Relaxed structures: Ag2PbGeCl6

In Ag2PbGeCl6, every Pb atom was replaced by Sr, Cd, Sn or Ba. Each began in the structure of Ag2PbGeCl6, and the atoms and the lattice relaxed within its symmetry.

Ag2PbGeCl6 (R3), relaxed in r2SCAN (our DFT code):
{"group": "R3", "cell": {"a": 7.152, "c": 18.8}, "sites": [["Ag", "3a", 0, 0, 0.4671], ["Ag", "3a", 0, 0, 0.9929], ["Cl", "9b", 0.0134, 0.3018, 0.0936], ["Cl", "9b", 0.0351, 0.6238, 0.2597], ["Ge", "3a", 0, 0, 0.6675], ["Pb", "3a", 0, 0, 0.187]]}

Ag2PbGeCl6 (R3), relaxed in r2SCAN+rVV10+SOC (our DFT code):
{"group": "R3", "cell": {"a": 7.127, "c": 17.991}, "sites": [["Ag", "3a", 0, 0, 0.012], ["Ag", "3a", 0, 0, 0.5353], ["Cl", "9b", 0.0405, 0.3651, 0.574], ["Cl", "9b", 0.0742, 0.7036, 0.0739], ["Ge", "3a", 0, 0, 0.3262], ["Pb", "3a", 0, 0, 0.8084]]}

Ag2PbGeCl6 (R3), relaxed in WC (SIESTA):
{"group": "R3", "cell": {"a": 6.996, "c": 17.788}, "sites": [["Ag", "3a", 0, 0, 0.4772], ["Ag", "3a", 0, 0, 0.9875], ["Cl", "9b", 0.0064, 0.3104, 0.0867], ["Cl", "9b", 0.0306, 0.7309, 0.5905], ["Ge", "3a", 0, 0, 0.6849], ["Pb", "3a", 0, 0, 0.1933]]}

Ag2SrGeCl6 (R3), relaxed in PBEsol (our DFT code):
{"group": "R3", "cell": {"a": 6.89, "c": 18.518}, "sites": [["Ag", "3a", 0, 0, 0.4793], ["Ag", "3a", 0, 0, 0.9933], ["Cl", "9b", 0.0003, 0.3169, 0.0866], ["Cl", "9b", 0.0251, 0.7195, 0.5913], ["Ge", "3a", 0, 0, 0.6795], ["Sr", "3a", 0, 0, 0.1886]]}

Ag2SrGeCl6 (R3), relaxed in r2SCAN+rVV10+SOC (our DFT code):
{"group": "R3", "cell": {"a": 6.96, "c": 18.5}, "sites": [["Ag", "3a", 0, 0, 0.4776], ["Ag", "3a", 0, 0, 0.992], ["Cl", "9b", 0.0186, 0.3488, 0.7538], ["Cl", "9b", 0.0214, 0.7178, 0.5915], ["Ge", "3a", 0, 0, 0.6793], ["Sr", "3a", 0, 0, 0.1893]]}

Ag2SrGeCl6 (R3), relaxed in WC (SIESTA):
{"group": "R3", "cell": {"a": 6.962, "c": 17.897}, "sites": [["Ag", "3a", 0, 0, 0.0099], ["Ag", "3a", 0, 0, 0.5214], ["Cl", "9b", 0.0252, 0.3535, 0.581], ["Cl", "9b", 0.0607, 0.6972, 0.077], ["Ge", "3a", 0, 0, 0.315], ["Sr", "3a", 0, 0, 0.8052]]}

Ag2CdGeCl6 (R3), relaxed in r2SCAN (our DFT code):
{"group": "R3", "cell": {"a": 6.798, "c": 18.202}, "sites": [["Ag", "3a", 0, 0, 0.0233], ["Ag", "3a", 0, 0, 0.5167], ["Cd", "3a", 0, 0, 0.8163], ["Cl", "9b", 0.0101, 0.6446, 0.0765], ["Cl", "9b", 0.015, 0.3678, 0.5753], ["Ge", "3a", 0, 0, 0.314]]}

Ag2CdGeCl6 (R3), relaxed in r2SCAN+rVV10+SOC (our DFT code):
{"group": "R3", "cell": {"a": 6.768, "c": 17.978}, "sites": [["Ag", "3a", 0, 0, 0.4825], ["Ag", "3a", 0, 0, 0.9766], ["Cd", "3a", 0, 0, 0.1836], ["Cl", "9b", 0.0317, 0.6883, 0.2573], ["Cl", "9b", 0.0334, 0.3489, 0.7581], ["Ge", "3a", 0, 0, 0.6854]]}

Ag2CdGeCl6 (R3), relaxed in WC (SIESTA):
{"group": "R3", "cell": {"a": 6.779, "c": 17.482}, "sites": [["Ag", "3a", 0, 0, 0.4809], ["Ag", "3a", 0, 0, 0.98], ["Cd", "3a", 0, 0, 0.1877], ["Cl", "9b", 0.0315, 0.6793, 0.2559], ["Cl", "9b", 0.0341, 0.3591, 0.7572], ["Ge", "3a", 0, 0, 0.6866]]}

Ag2SnGeCl6 (R3), relaxed in PBEsol (our DFT code):
{"group": "R3", "cell": {"a": 7.01, "c": 18.475}, "sites": [["Ag", "3a", 0, 0, 0.0122], ["Ag", "3a", 0, 0, 0.5267], ["Cl", "9b", 0.0464, 0.3647, 0.5735], ["Cl", "9b", 0.0734, 0.706, 0.0733], ["Ge", "3a", 0, 0, 0.3287], ["Sn", "3a", 0, 0, 0.8176]]}

Ag2SnGeCl6 (R3), relaxed in r2SCAN+rVV10+SOC (our DFT code):
{"group": "R3", "cell": {"a": 7.148, "c": 18.317}, "sites": [["Ag", "3a", 0, 0, 0.468], ["Ag", "3a", 0, 0, 0.9874], ["Cl", "9b", 0.0179, 0.2943, 0.0963], ["Cl", "9b", 0.0357, 0.6152, 0.2588], ["Ge", "3a", 0, 0, 0.6682], ["Sn", "3a", 0, 0, 0.1855]]}

Ag2SnGeCl6 (R3), relaxed in WC (SIESTA):
{"group": "R3", "cell": {"a": 7.002, "c": 17.577}, "sites": [["Ag", "3a", 0, 0, 0.0165], ["Ag", "3a", 0, 0, 0.525], ["Cl", "9b", 0.0357, 0.3631, 0.5776], ["Cl", "9b", 0.0627, 0.6929, 0.0757], ["Ge", "3a", 0, 0, 0.3156], ["Sn", "3a", 0, 0, 0.8085]]}

Ag2BaGeCl6 (R3), relaxed in PBEsol (our DFT code):
{"group": "R3", "cell": {"a": 7.006, "c": 18.605}, "sites": [["Ag", "3a", 0, 0, 0.476], ["Ag", "3a", 0, 0, 0.9996], ["Ba", "3a", 0, 0, 0.1971], ["Cl", "9b", 0.0084, 0.3224, 0.0843], ["Cl", "9b", 0.0253, 0.6092, 0.2572], ["Ge", "3a", 0, 0, 0.6774]]}

Ag2BaGeCl6 (R3), relaxed in r2SCAN+rVV10+SOC (our DFT code):
{"group": "R3", "cell": {"a": 7.129, "c": 18.309}, "sites": [["Ag", "3a", 0, 0, 0.4712], ["Ag", "3a", 0, 0, 0.998], ["Ba", "3a", 0, 0, 0.2024], ["Cl", "9b", 0.0081, 0.3183, 0.0851], ["Cl", "9b", 0.0288, 0.6089, 0.2568], ["Ge", "3a", 0, 0, 0.6769]]}

Ag2BaGeCl6 (R3), relaxed in WC (SIESTA):
{"group": "R3", "cell": {"a": 7.056, "c": 17.93}, "sites": [["Ag", "3a", 0, 0, 0.0039], ["Ag", "3a", 0, 0, 0.5246], ["Ba", "3a", 0, 0, 0.7945], ["Cl", "9b", 0.0252, 0.3484, 0.5831], ["Cl", "9b", 0.0895, 0.7296, 0.0788], ["Ge", "3a", 0, 0, 0.3169]]}

Ag2CdGeCl6 (R3), held on the lattice of Ag2PbGeCl6, relaxed in r2SCAN (our DFT code):
{"group": "R3", "cell": {"a": 7.152, "c": 18.799}, "sites": [["Ag", "3a", 0, 0, 0.0051], ["Ag", "3a", 0, 0, 0.5564], ["Cd", "3a", 0, 0, 0.8175], ["Cl", "9b", 0.0021, 0.294, 0.9015], ["Cl", "9b", 0.0176, 0.6414, 0.0686], ["Ge", "3a", 0, 0, 0.3362]]}

Ag2CdGeCl6 (R3), held on the lattice of Ag2PbGeCl6, relaxed in PBEsol (our DFT code):
{"group": "R3", "cell": {"a": 6.98, "c": 18.292}, "sites": [["Ag", "3a", 0, 0, 0.4348], ["Ag", "3a", 0, 0, 0.9885], ["Cd", "3a", 0, 0, 0.187], ["Cl", "9b", 0.0312, 0.6906, 0.2671], ["Cl", "9b", 0.0399, 0.3625, 0.7631], ["Ge", "3a", 0, 0, 0.6736]]}

Ag2CdGeCl6 (R3), held on the lattice of Ag2PbGeCl6, relaxed in r2SCAN+rVV10+SOC (our DFT code):
{"group": "R3", "cell": {"a": 7.125, "c": 17.995}, "sites": [["Ag", "3a", 0, 0, 0.0135], ["Ag", "3a", 0, 0, 0.5552], ["Cd", "3a", 0, 0, 0.8145], ["Cl", "9b", 0.0087, 0.3013, 0.903], ["Cl", "9b", 0.014, 0.6413, 0.0685], ["Ge", "3a", 0, 0, 0.3281]]}

Ag2CdGeCl6 (R3), held on the lattice of Ag2PbGeCl6, relaxed in WC (SIESTA):
{"group": "R3", "cell": {"a": 6.997, "c": 17.776}, "sites": [["Ag", "3a", 0, 0, 0.0176], ["Ag", "3a", 0, 0, 0.5184], ["Cd", "3a", 0, 0, 0.814], ["Cl", "9b", 0.0082, 0.3057, 0.9094], ["Cl", "9b", 0.0153, 0.7005, 0.4106], ["Ge", "3a", 0, 0, 0.3155]]}
